Relaxed structures: Ge2Si3

In Ge2Si3, one Ge atom in 12 (site 2 of 4) was replaced by Ga or Sb. All runs used one cell of 30 atoms, in which the atoms and the lattice relaxed.

Ge2Si3 (Imm2), relaxed in r2SCAN (VASP):
{"group": "Imm2", "cell": {"a": 3.905, "b": 3.907, "c": 27.621}, "sites": [["Ge", "2a", 0, 0, 0.3477], ["Ge", "2b", 0, 0.5, 0.1013], ["Ge", "2b", 0, 0.5, 0.5007], ["Ge", "2b", 0, 0.5, 0.9004], ["Si", "2a", 0, 0, 0.1518], ["Si", "2a", 0, 0, 0.551], ["Si", "2a", 0, 0, 0.749], ["Si", "2a", 0, 0, 0.9504], ["Si", "2b", 0, 0.5, 0.2975], ["Si", "2b", 0, 0.5, 0.7003]]}

Ga substituting for Ge (site 2 of 4) in Ge2Si3 (Imm2), 1 in 12, relaxed in r2SCAN (VASP):
30
Lattice="-3.8849 3.9152 0 7.7662 3.9115 0 -1.9425 1.9576 -13.8731" pbc="T T T"
Ge -3.885 3.915 -13.838
Ge -0.008 3.929 -13.846
Ge 0.005 7.813 -13.846
Si -3.892 5.877 -12.46
Si 3.888 5.865 -12.46
Si -0.002 5.871 -12.444
Ge -1.942 1.958 -11.058
Ge -1.95 5.87 -11.057
Ge 1.946 5.872 -11.057
Si -1.947 3.911 -9.664
Si 1.941 3.913 -9.664
Si 1.944 7.83 -9.664
Si -3.885 3.915 -8.317
Si -0.004 3.912 -8.32
Si 3.885 3.915 -8.32
Si 0.003 1.955 -6.974
Si -0.002 5.871 -6.98
Si 3.879 5.871 -6.974
Si -1.942 1.958 -5.627
Si -1.937 5.865 -5.62
Si 1.933 5.877 -5.62
Ge -1.97 3.909 -4.244
Ge 1.941 3.913 -4.232
Ge 5.852 3.917 -4.244
Ge -0.02 3.913 -2.751
Ge 3.901 3.914 -2.751
Ga -3.885 3.915 -2.727
Si -0.007 1.957 -1.382
Si -0.002 5.871 -1.384
Si 3.889 5.87 -1.382

Ga substituting for Ge (site 2 of 4) in Ge2Si3 (Imm2), 1 in 12, relaxed in PBEsol (GPAW):
30
Lattice="-3.8888 3.9242 0 7.7753 3.9218 0 -1.9444 1.9621 -13.9043" pbc="T T T"
Ge -3.889 3.924 -13.865
Ge -0.007 3.94 -13.875
Ge 0.005 7.83 -13.875
Si -3.896 5.892 -12.487
Si -0.001 5.885 -12.467
Si 3.894 5.878 -12.487
Ge -1.944 1.962 -11.078
Ge -1.953 5.883 -11.075
Ge 1.95 5.887 -11.075
Si -1.95 3.92 -9.679
Si 1.943 3.923 -9.679
Si 1.948 7.85 -9.679
Si -3.889 3.924 -8.331
Si -0.004 3.921 -8.337
Si 3.891 3.925 -8.337
Si 0.004 1.96 -6.992
Si -0.001 5.885 -7
Si 3.882 5.886 -6.992
Si -1.944 1.962 -5.649
Si -1.937 5.881 -5.639
Si 1.934 5.889 -5.639
Ge -1.971 3.918 -4.262
Ge 5.858 3.928 -4.262
Ge 1.943 3.923 -4.244
Ge -0.02 3.923 -2.762
Ge 3.907 3.923 -2.762
Ga -3.889 3.924 -2.738
Si -0.008 1.968 -1.382
Si -0.001 5.885 -1.391
Si 3.894 5.878 -1.382

Sb substituting for Ge (site 2 of 4) in Ge2Si3 (Imm2), 1 in 12, relaxed in r2SCAN (VASP):
30
Lattice="-3.9214 3.9264 0 7.844 3.9276 0 -1.9607 1.9632 -13.8668" pbc="T T T"
Ge -3.921 3.926 -13.778
Ge 0.026 3.936 -13.804
Ge -0.025 7.845 -13.804
Si -3.926 5.9 -12.415
Si 0.001 5.89 -12.411
Si 3.928 5.88 -12.415
Ge -1.961 1.963 -11.033
Ge -1.963 5.887 -11.032
Ge 1.964 5.893 -11.032
Si -1.963 3.923 -9.649
Si 1.961 3.927 -9.648
Si 1.964 7.858 -9.649
Si -3.921 3.926 -8.327
Si -0.003 3.923 -8.324
Si 3.926 3.931 -8.324
Si 0.01 1.957 -6.995
Si 0.001 5.89 -6.999
Si 3.912 5.897 -6.995
Si -1.961 1.963 -5.697
Si -1.952 5.919 -5.668
Si 1.953 5.862 -5.668
Ge -1.823 3.93 -4.346
Ge 5.745 3.924 -4.346
Ge 1.961 3.927 -4.243
Sb -3.921 3.926 -2.776
Ge 3.897 3.902 -2.759
Ge 0.026 3.952 -2.759
Si 0.001 5.89 -1.362
Si 0.002 2.086 -1.271
Si 3.92 5.768 -1.271

Sb substituting for Ge (site 2 of 4) in Ge2Si3 (Imm2), 1 in 12, relaxed in PBEsol (GPAW):
30
Lattice="-3.9245 3.931 0 7.8527 3.9347 0 -1.9622 1.9655 -13.8806" pbc="T T T"
Ge -3.924 3.931 -13.791
Ge 0.028 3.94 -13.817
Ge -0.024 7.857 -13.817
Si -3.928 5.907 -12.425
Si 0.002 5.898 -12.422
Si 3.932 5.89 -12.425
Ge -1.962 1.966 -11.039
Ge -1.963 5.895 -11.038
Ge 1.967 5.902 -11.038
Si -1.964 3.928 -9.652
Si 1.964 3.933 -9.65
Si 1.968 7.869 -9.652
Si -3.924 3.931 -8.332
Si -0.002 3.929 -8.329
Si 3.931 3.936 -8.329
Si 0.011 1.961 -7.005
Si 0.002 5.898 -7.007
Si 3.917 5.905 -7.005
Si -1.962 1.966 -5.708
Si -1.954 5.928 -5.68
Si 1.958 5.868 -5.68
Ge -1.827 3.936 -4.352
Ge 5.755 3.93 -4.352
Ge 1.964 3.933 -4.251
Sb -3.924 3.931 -2.782
Ge 3.902 3.91 -2.765
Ge 0.027 3.956 -2.765
Si 0.002 5.898 -1.365
Si 0.004 2.082 -1.277
Si 3.924 5.784 -1.277
